Tetragonal SrAu4Sb4 from first principles

This crystal was modelled from CaAu4Bi4 (I4/m) by replacing Ca by Sr, then replacing Bi by Sb.

Method
We optimised the atoms and lattice with plane-wave r2SCAN in our DFT code, keeping the symmetry. For comparison we relaxed it with PBEsol (our DFT code) and the machine-learned potential PET-MAD-S 1.6.

Computing times, on virtual CPUs of a shared AMD EPYC server
Method | k-points | One run
r2SCAN (our DFT code) | 7×7×7 | 97 s on 1 CPU
r2SCAN (VASP) | 7×7×7 | not given
PBEsol (our DFT code) | 7×7×7 | 66 s on 1 CPU
r2SCAN+SOC (our DFT code) | 7×7×7 | 71 s on 4 CPUs
HSE06 (our DFT code) | 7×7×7 | 45 s on 16 CPUs
PET-MAD-S 1.6 | n/a | under 1 s on 1 CPU
One run is the wall time to compute the 9-atom cell from scratch, at fixed geometry with those k-points, plus any analysis of its bands, orbitals and charges, which differs between methods.

The density of states is a broadened average over interpolated bands, and can be 20% or more from the value at the Fermi level itself. A review of the runs doubts the formation energy, density of states and volume per atom from PBEsol (our DFT code), as the cell's symmetry or starting geometry may have kept it from a lower structure.

Structure
The crystal is tetragonal (I4/m). Its primitive cell in fractional coordinates:
a, b, c = 7.34, 7.34, 7.34 Å; α, β, γ = 97.64°, 97.64°, 137.24°
Sr 0 0 0
Au 0.2277 0.4236 0.6512
Au 0.7723 0.5764 0.3488
Au 0.5764 0.2277 0.8041
Au 0.4236 0.7723 0.1959
Sb 0.1571 0.6894 0.8465
Sb 0.8429 0.3106 0.1535
Sb 0.3106 0.1571 0.4677
Sb 0.6894 0.8429 0.5323

Properties
Formation energy (eV/atom): r2SCAN gives −0.303, PBEsol gives −0.243, PET-MAD-S 1.6 gives −0.299
Volume per atom (Å³): r2SCAN gives 27.77, PBEsol gives 26.96, PET-MAD-S 1.6 gives 27.62
Density of states at E_F (states/eV per atom): r2SCAN gives 0.24, PBEsol gives 0.32
Highest phonon at Γ (cm⁻¹): PBEsol gives 176, PET-MAD-S 1.6 gives 179

It has no band gap in r2SCAN. It has none in HSE06 either.

Stability
At 0 K, PBEsol finds it unstable, with imaginary vibration at the zone centre (down to 26i cm⁻¹).